Relaxed structures: Pt9Pd2Sb

In Pt9Pd2Sb, one Pd atom in 8 was replaced by Ag or Au. All runs used one cell of 48 atoms, in which the atoms and the lattice relaxed.

Pt9Pd2Sb (P4/mmm), relaxed in r2SCAN:
{"group": "P4/mmm", "cell": {"a": 4.0, "c": 11.71}, "sites": [["Pd", "2g", 0, 0, 0.3379], ["Pt", "1c", 0.5, 0.5, 0], ["Pt", "2e", 0, 0.5, 0.5], ["Pt", "2h", 0.5, 0.5, 0.336], ["Pt", "4i", 0, 0.5, 0.1707], ["Sb", "1a", 0, 0, 0]]}

Pt9Pd2Sb (P4/mmm), relaxed in PBEsol:
{"group": "P4/mmm", "cell": {"a": 3.968, "c": 11.697}, "sites": [["Pd", "2g", 0, 0, 0.3383], ["Pt", "1c", 0.5, 0.5, 0], ["Pt", "2e", 0, 0.5, 0.5], ["Pt", "2h", 0.5, 0.5, 0.3362], ["Pt", "4i", 0, 0.5, 0.1715], ["Sb", "1a", 0, 0, 0]]}

Pt9Pd2Sb (P4/mmm), relaxed in HSE06:
{"group": "P4/mmm", "cell": {"a": 4.037, "c": 11.377}, "sites": [["Pd", "2g", 0, 0, 0.3367], ["Pt", "1c", 0.5, 0.5, 0], ["Pt", "2e", 0, 0.5, 0.5], ["Pt", "2h", 0.5, 0.5, 0.3369], ["Pt", "4i", 0, 0.5, 0.1693], ["Sb", "1a", 0, 0, 0]]}

Ag substituting for Pd in Pt9Pd2Sb (P4/mmm), 1 in 8, relaxed in r2SCAN:
{"group": "I4mm", "cell": {"a": 8.012, "c": 23.41}, "sites": [["Ag", "2a", 0, 0, 0.1682], ["Pd", "2a", 0, 0, 0.3308], ["Pd", "2a", 0, 0, 0.6694], ["Pd", "2a", 0, 0, 0.8304], ["Pd", "4b", 0, 0.5, 0.1691], ["Pd", "4b", 0, 0.5, 0.3318], ["Pt", "8c", 0.2492, 0.2492, 0.668], ["Pt", "8c", 0.2497, 0.2497, 0.4997], ["Pt", "8c", 0.2499, 0.2499, 0.3321], ["Pt", "8d", 0, 0.2492, 0.9146], ["Pt", "8d", 0, 0.2495, 0.5855], ["Pt", "8d", 0, 0.2499, 0.4147], ["Pt", "8d", 0, 0.2509, 0.2504], ["Pt", "8d", 0, 0.251, 0.75], ["Pt", "8d", 0, 0.2518, 0.0848], ["Sb", "2a", 0, 0, 0.0005], ["Sb", "2a", 0, 0, 0.4998], ["Sb", "4b", 0, 0.5, 0.4998]]}

Ag substituting for Pd in Pt9Pd2Sb (P4/mmm), 1 in 8, relaxed in PBEsol:
{"group": "I4mm", "cell": {"a": 7.947, "c": 23.374}, "sites": [["Ag", "2a", 0, 0, 0.1684], ["Pd", "2a", 0, 0, 0.3305], ["Pd", "2a", 0, 0, 0.6695], ["Pd", "2a", 0, 0, 0.8304], ["Pd", "4b", 0, 0.5, 0.1692], ["Pd", "4b", 0, 0.5, 0.3316], ["Pt", "8c", 0.2491, 0.2491, 0.6681], ["Pt", "8c", 0.2498, 0.2498, 0.4998], ["Pt", "8c", 0.25, 0.25, 0.332], ["Pt", "8d", 0, 0.2494, 0.9143], ["Pt", "8d", 0, 0.2496, 0.5858], ["Pt", "8d", 0, 0.2498, 0.4143], ["Pt", "8d", 0, 0.2508, 0.75], ["Pt", "8d", 0, 0.2509, 0.2503], ["Pt", "8d", 0, 0.2516, 0.0853], ["Sb", "2a", 0, 0, 0.0005], ["Sb", "2a", 0, 0, 0.4999], ["Sb", "4b", 0, 0.5, 0.4997]]}

Ag substituting for Pd in Pt9Pd2Sb (P4/mmm), 1 in 8, relaxed in HSE06:
{"group": "I4mm", "cell": {"a": 8.055, "c": 22.935}, "sites": [["Ag", "2a", 0, 0, 0.1682], ["Pd", "2a", 0, 0, 0.3311], ["Pd", "2a", 0, 0, 0.6685], ["Pd", "2a", 0, 0, 0.8314], ["Pd", "4b", 0, 0.5, 0.1686], ["Pd", "4b", 0, 0.5, 0.3324], ["Pt", "8c", 0.249, 0.249, 0.6683], ["Pt", "8c", 0.2497, 0.2497, 0.4997], ["Pt", "8c", 0.25, 0.25, 0.3319], ["Pt", "8d", 0, 0.2495, 0.9153], ["Pt", "8d", 0, 0.2496, 0.4152], ["Pt", "8d", 0, 0.2499, 0.5846], ["Pt", "8d", 0, 0.2504, 0.7501], ["Pt", "8d", 0, 0.2514, 0.0843], ["Pt", "8d", 0, 0.2515, 0.2506], ["Sb", "2a", 0, 0, 0.0002], ["Sb", "2a", 0, 0, 0.4998], ["Sb", "4b", 0, 0.5, 0.4995]]}

Au substituting for Pd in Pt9Pd2Sb (P4/mmm), 1 in 8, relaxed in r2SCAN:
{"group": "I4mm", "cell": {"a": 8.017, "c": 23.404}, "sites": [["Au", "2a", 0, 0, 0.1683], ["Pd", "2a", 0, 0, 0.331], ["Pd", "2a", 0, 0, 0.6695], ["Pd", "2a", 0, 0, 0.8308], ["Pd", "4b", 0, 0.5, 0.1689], ["Pd", "4b", 0, 0.5, 0.3317], ["Pt", "8c", 0.2485, 0.2485, 0.668], ["Pt", "8c", 0.2492, 0.2492, 0.4996], ["Pt", "8c", 0.25, 0.25, 0.8323], ["Pt", "8d", 0, 0.249, 0.5854], ["Pt", "8d", 0, 0.2494, 0.9147], ["Pt", "8d", 0, 0.2502, 0.4147], ["Pt", "8d", 0, 0.2505, 0.7503], ["Pt", "8d", 0, 0.2517, 0.2506], ["Pt", "8d", 0, 0.2524, 0.0843], ["Sb", "2a", 0, 0, 0.4997], ["Sb", "2a", 0, 0, 0], ["Sb", "4b", 0, 0.5, 0]]}

Au substituting for Pd in Pt9Pd2Sb (P4/mmm), 1 in 8, relaxed in PBEsol:
{"group": "I4mm", "cell": {"a": 7.95, "c": 23.382}, "sites": [["Au", "2a", 0, 0, 0.1686], ["Pd", "2a", 0, 0, 0.3308], ["Pd", "2a", 0, 0, 0.6695], ["Pd", "2a", 0, 0, 0.8307], ["Pd", "4b", 0, 0.5, 0.1691], ["Pd", "4b", 0, 0.5, 0.3315], ["Pt", "8c", 0.2484, 0.2484, 0.6681], ["Pt", "8c", 0.2494, 0.2494, 0.4997], ["Pt", "8c", 0.2499, 0.2499, 0.8321], ["Pt", "8d", 0, 0.2491, 0.5857], ["Pt", "8d", 0, 0.2495, 0.9144], ["Pt", "8d", 0, 0.25, 0.4142], ["Pt", "8d", 0, 0.2504, 0.7502], ["Pt", "8d", 0, 0.2517, 0.2506], ["Pt", "8d", 0, 0.2523, 0.0848], ["Sb", "2a", 0, 0, 0.0001], ["Sb", "2a", 0, 0, 0.4998], ["Sb", "4b", 0, 0.5, 0.4998]]}

Au substituting for Pd in Pt9Pd2Sb (P4/mmm), 1 in 8, relaxed in HSE06:
{"group": "I4mm", "cell": {"a": 8.069, "c": 22.872}, "sites": [["Au", "2a", 0, 0, 0.1683], ["Pd", "2a", 0, 0, 0.3313], ["Pd", "2a", 0, 0, 0.6687], ["Pd", "2a", 0, 0, 0.8317], ["Pd", "4b", 0, 0.5, 0.1684], ["Pd", "4b", 0, 0.5, 0.3323], ["Pt", "8c", 0.2484, 0.2484, 0.6684], ["Pt", "8c", 0.2489, 0.2489, 0.4995], ["Pt", "8c", 0.2498, 0.2498, 0.832], ["Pt", "8d", 0, 0.2493, 0.5846], ["Pt", "8d", 0, 0.2497, 0.9155], ["Pt", "8d", 0, 0.25, 0.4151], ["Pt", "8d", 0, 0.2501, 0.7503], ["Pt", "8d", 0, 0.2517, 0.0837], ["Pt", "8d", 0, 0.2522, 0.2507], ["Sb", "2a", 0, 0, 0.4998], ["Sb", "2a", 0, 0, 0.9997], ["Sb", "4b", 0, 0.5, 0.0002]]}
